Relaxed structures: V3Al

The amount of As in V3Al was varied, by putting it in place of one Al atom in cells of 32 and 16 atoms. In each cell the atoms and the lattice relaxed.

V3Al (Pm-3n), spin-polarized, relaxed in PBEsol:
{"group": "Pm-3n", "cell": {"a": 4.752}, "sites": [["Al", "2a", 0, 0, 0], ["V", "6c", 0, 0.5, 0.25]]}

As substituting for Al in V3Al (Pm-3n), 12.5% As, spin-polarized, relaxed in PBEsol:
{"group": "Im-3", "cell": {"a": 9.487}, "sites": [["Al", "6b", 0, 0, 0.5], ["Al", "8c", 0.25, 0.25, 0.25], ["As", "2a", 0, 0, 0], ["V", "24g", 0, 0.2449, 0.1259], ["V", "24g", 0, 0.2503, 0.3785]]}

As substituting for Al in V3Al (Pm-3n), 12.5% As, spin-polarized, relaxed in r2SCAN (doubtful):
{"group": "Im-3", "cell": {"a": 9.55}, "sites": [["Al", "6b", 0, 0, 0.5], ["Al", "8c", 0.25, 0.25, 0.25], ["As", "2a", 0, 0, 0], ["V", "24g", 0, 0.2474, 0.1247], ["V", "24g", 0, 0.2505, 0.3758]]}

As substituting for Al in V3Al (Pm-3n), 12.5% As, spin-polarized, relaxed in HSE06 (doubtful):
{"group": "Im-3", "cell": {"a": 9.533}, "sites": [["Al", "6b", 0, 0, 0.5], ["Al", "8c", 0.25, 0.25, 0.25], ["As", "2a", 0, 0, 0], ["V", "24g", 0, 0.2448, 0.1238], ["V", "24g", 0, 0.2506, 0.3709]]}

As substituting for Al in V3Al (Pm-3n), 25% As, spin-polarized, relaxed in PBEsol:
{"group": "Fm-3", "cell": {"a": 9.469}, "sites": [["Al", "4b", 0, 0, 0.5], ["Al", "8c", 0.25, 0.25, 0.25], ["As", "4a", 0, 0, 0], ["V", "48h", 0, 0.1229, 0.2464]]}

As substituting for Al in V3Al (Pm-3n), 25% As, spin-polarized, relaxed in r2SCAN (doubtful):
{"group": "Fm-3", "cell": {"a": 9.531}, "sites": [["Al", "4b", 0, 0, 0.5], ["Al", "8c", 0.25, 0.25, 0.25], ["As", "4a", 0, 0, 0], ["V", "48h", 0, 0.125, 0.2484]]}

As substituting for Al in V3Al (Pm-3n), 25% As, spin-polarized, relaxed in HSE06 (doubtful):
{"group": "Fm-3", "cell": {"a": 9.48}, "sites": [["Al", "4b", 0, 0, 0.5], ["Al", "8c", 0.25, 0.25, 0.25], ["As", "4a", 0, 0, 0], ["V", "48h", 0, 0.1264, 0.2472]]}
